Relaxed structures: LaPd3

Biaxial strain was applied to LaPd3 in the (001) plane. Positive strain is tensile. The atoms and the rest of the lattice relaxed, so that the only stress is the imposed one.

LaPd3 (Pm-3m), relaxed in AM05 (VASP):
{"group": "Pm-3m", "cell": {"a": 4.148}, "sites": [["La", "1a", 0, 0, 0], ["Pd", "3c", 0, 0.5, 0.5]]}

LaPd3 (Pm-3m), -1.2% biaxial strain in the (001) plane, relaxed in PBEsol (our DFT code):
{"group": "P4/mmm", "cell": {"a": 4.101, "c": 4.209}, "sites": [["La", "1a", 0, 0, 0], ["Pd", "1c", 0.5, 0.5, 0], ["Pd", "2e", 0, 0.5, 0.5]]}

LaPd3 (Pm-3m), -1.2% biaxial strain in the (001) plane, relaxed in r2SCAN (our DFT code):
{"group": "P4/mmm", "cell": {"a": 4.15, "c": 4.258}, "sites": [["La", "1a", 0, 0, 0], ["Pd", "1c", 0.5, 0.5, 0], ["Pd", "2e", 0, 0.5, 0.5]]}

LaPd3 (Pm-3m), -2.4% biaxial strain in the (001) plane, relaxed in PBEsol (our DFT code):
{"group": "P4/mmm", "cell": {"a": 4.051, "c": 4.26}, "sites": [["La", "1a", 0, 0, 0], ["Pd", "1c", 0.5, 0.5, 0], ["Pd", "2e", 0, 0.5, 0.5]]}

LaPd3 (Pm-3m), -2.4% biaxial strain in the (001) plane, relaxed in r2SCAN (our DFT code):
{"group": "P4/mmm", "cell": {"a": 4.1, "c": 4.31}, "sites": [["La", "1a", 0, 0, 0], ["Pd", "1c", 0.5, 0.5, 0], ["Pd", "2e", 0, 0.5, 0.5]]}

LaPd3 (Pm-3m), -3.6% biaxial strain in the (001) plane, relaxed in PBEsol (our DFT code):
{"group": "P4/mmm", "cell": {"a": 4.001, "c": 4.311}, "sites": [["La", "1a", 0, 0, 0], ["Pd", "1c", 0.5, 0.5, 0], ["Pd", "2e", 0, 0.5, 0.5]]}

LaPd3 (Pm-3m), -3.6% biaxial strain in the (001) plane, relaxed in AM05 (VASP):
{"group": "P4/mmm", "cell": {"a": 3.998, "c": 4.305}, "sites": [["La", "1a", 0, 0, 0], ["Pd", "1c", 0.5, 0.5, 0], ["Pd", "2e", 0, 0.5, 0.5]]}

LaPd3 (Pm-3m), -3.6% biaxial strain in the (001) plane, relaxed in r2SCAN (our DFT code):
{"group": "P4/mmm", "cell": {"a": 4.05, "c": 4.36}, "sites": [["La", "1a", 0, 0, 0], ["Pd", "1c", 0.5, 0.5, 0], ["Pd", "2e", 0, 0.5, 0.5]]}

LaPd3 (Pm-3m), -3.6% biaxial strain in the (001) plane, other dimensions held, relaxed in PBEsol (our DFT code):
{"group": "P4/mmm", "cell": {"a": 4.001, "c": 4.151}, "sites": [["La", "1a", 0, 0, 0], ["Pd", "1c", 0.5, 0.5, 0], ["Pd", "2e", 0, 0.5, 0.5]]}

LaPd3 (Pm-3m), -3.6% biaxial strain in the (001) plane, other dimensions held, relaxed in r2SCAN (our DFT code):
{"group": "P4/mmm", "cell": {"a": 4.05, "c": 4.201}, "sites": [["La", "1a", 0, 0, 0], ["Pd", "1c", 0.5, 0.5, 0], ["Pd", "2e", 0, 0.5, 0.5]]}
